Trigonal Ba3Mn2O6 from first principles

The starting structure is that of Sr3Co2O6 (R-3c), with Co replaced by Mn, and Sr replaced by Ba.

VASP relaxed the atoms and the lattice in PBE+U, with PBE PAW potentials (O, Mn_pv, Ba_sv_GW), a 520 eV cutoff, Gaussian smearing of 0.05 eV, U = 3.9 eV on Mn d and 3×3×3 k-points along the computed cell's own vectors. r2SCAN was run once at that geometry, with no U, from the same starting spins. The spins are collinear and spin–orbit coupling is left out, so no moment has an orbital part. An atom's moment is the part within a sphere round it, so the atoms' moments needn't add up to the cell's. In a test, such moments on V to Ni lay typically 0.2 to 0.4 μB from measured ordered moments. In a test, a search of spin orders like the one below ended with antiparallel spins for three in four known antiferromagnets, and with parallel ones for seven in eight ferromagnets.

Computing times, on virtual CPUs of a shared Intel Xeon server
Method | k-points | Work | Runs | Total CPU time
PBE+U (VASP) | 3×3×3 | 1 cell of 22 atoms, relaxed | 6 | 65 min
r2SCAN (VASP) | 3×3×3 | 1 cell of 22 atoms, fixed geometry | 1 | 23 min
A total includes any relaxation, mostly from another method's geometry, and further runs for band edges, spin states, other properties or references, whose cells and meshes can differ.

The PBE+U formation energy is against the pure elements, each relaxed by the same method but with no U on Mn. It includes the fitted corrections of Wang et al. (2021) that the Materials Project uses: −0.687 eV for each O and −1.668 eV for each Mn. In a test on known compounds, such values lay typically 0.05 eV per atom from measured enthalpies, and over 0.18 in one case of ten. It doesn't show whether the crystal is stable against other compounds.

The crystal is trigonal, R-3c (No. 167, hexagonal axes), with a = 10.214 Å, c = 11.359 Å. These and the sites are of the conventional cell, and the computed one has 22 atoms.

Element | Site | Position | Spin moment in PBE+U (μB) | Spin moment in r2SCAN (μB)
O | 36f | 0.1609, 0.1446, 0.1065 | 0.06 | 0.04
Mn | 6b | 0, 0, 0 | −3.14 | −2.88
Mn | 6a | 0, 0, 1/4 | 4.55 | 4.43
Ba | 18e | 0, 0.6401, 1/4 | 0.00 | 0.00

Property | Method and value
Net spin moment of the 22-atom cell | PBE+U gives 4.00 μB, r2SCAN gives 4.00 μB
Formation energy | PBE+U gives −2.609 eV/atom
Volume | PBE+U gives 15.55 Å³ per atom

In PBE+U the state given has antiparallel spins that don't cancel, and a gap at the computed k-points. Its spins started with sizes of 5 μB on Mn. The crystal was first relaxed from a start with parallel spins, and two other patterns of signs were then tried at that geometry. The lower lay 40 meV per atom of Mn below the first state, so it was relaxed in its turn and is the one given. The first had parallel spins, with a net moment of 16.00 μB for this cell. An order that wasn't tried may lie lower. The relaxation kept the symmetry of the atoms and their starting spins. Any distortions of under 0.02 Å were then averaged out.